Tetragonal Nb3V3C5N from first principles

This crystal was modelled from Ti3V3C5N (P4/mmm; itself made from TiC by substitution) by replacing Ti by Nb.

Method
The geometry is from r2SCAN (our DFT code, 500 eV cutoff) under symmetry constraints. Values from the hybrid HSE06 (our DFT code), PBEsol (our DFT code) and the machine-learned potential MACE-MPA-0 follow a separate relaxation.

Computing times, on virtual CPUs of a shared AMD EPYC server
Method | k-points | One run
r2SCAN (our DFT code) | 12×12×3 | 49 s on 1 CPU
r2SCAN (VASP) | 12×12×3 | not given
PBEsol (our DFT code) | 12×12×3 | 29 s on 1 CPU
mTASK (VASP) | 12×12×3 | not given
r2SCAN+D3(BJ) (our DFT code) | 12×12×3 | 25 s on 1 CPU
HSE06 (our DFT code) | 11×11×3 | 32 s on 6 CPUs
MACE-MPA-0 | n/a | under 1 s on 1 CPU
PBEsol+DMFT (w2dynamics) | 12×12×4 | not given
One run is the wall time to compute the 12-atom cell from scratch, at fixed geometry with those k-points, plus any analysis of its bands, orbitals and charges, which differs between methods. DMFT's k-points and times are for primitive cells, which can have fewer atoms, and one run covers its bands and all the iterations of its loop.

The formation energy's elemental references include diamond-cubic C. HSE06 tends to make a metal's bands too wide and its moments too large, so a GGA is often nearer to measurement. The density of states is a broadened average over interpolated bands, and can be 20% or more from the value at the Fermi level itself.

Structure
Tetragonal, P4/mmm (No. 123), with a = 3.071 Å, c = 12.942 Å
C 1a (0, 0, 0), 2h (1/2, 1/2, 0.1675), 2g (0, 0, 0.3346)
N 1d (1/2, 1/2, 1/2)
Nb 1c (1/2, 1/2, 0), 2h (1/2, 1/2, 1/3)
V 2g (0, 0, 0.1696), 1b (0, 0, 1/2)

Properties
Property | r2SCAN | HSE06 | PBEsol | MACE-MPA-0
Formation energy (eV/atom) | −0.651 | −0.608 | −0.602 | −0.527
Volume per atom (Å³) | 10.17 | 9.94 | 9.96 | 10.28
Bulk modulus (GPa) | n/a | n/a | n/a | 287
Density of states within 0.4 eV of E_F (states/eV per atom) | 0.56 | 0.42 | 0.56 | n/a

It has no band gap in r2SCAN, and the states at the Fermi level are mainly V d. It has none in HSE06 either. Dynamical mean-field theory (PBEsol+DMFT in w2dynamics; U = 3.1 eV and J = 0.48 eV on Nb d; U = 5.8 eV and J = 0.64 eV on V d; a static U of 6 eV on N p) describes the paramagnet at 600 K. Such results depend on U and J, and some true Mott insulators stay metals. The paramagnet is a metal whose quasiparticles are damped, so its mass enhancement is rough. It has a mass enhancement of 1.6 and unscreened d moments of up to 1.0 μB.

Stability
At 0 K, MACE-MPA-0 finds it unstable, with imaginary vibration in a supercell of 48 atoms (down to 148i cm⁻¹).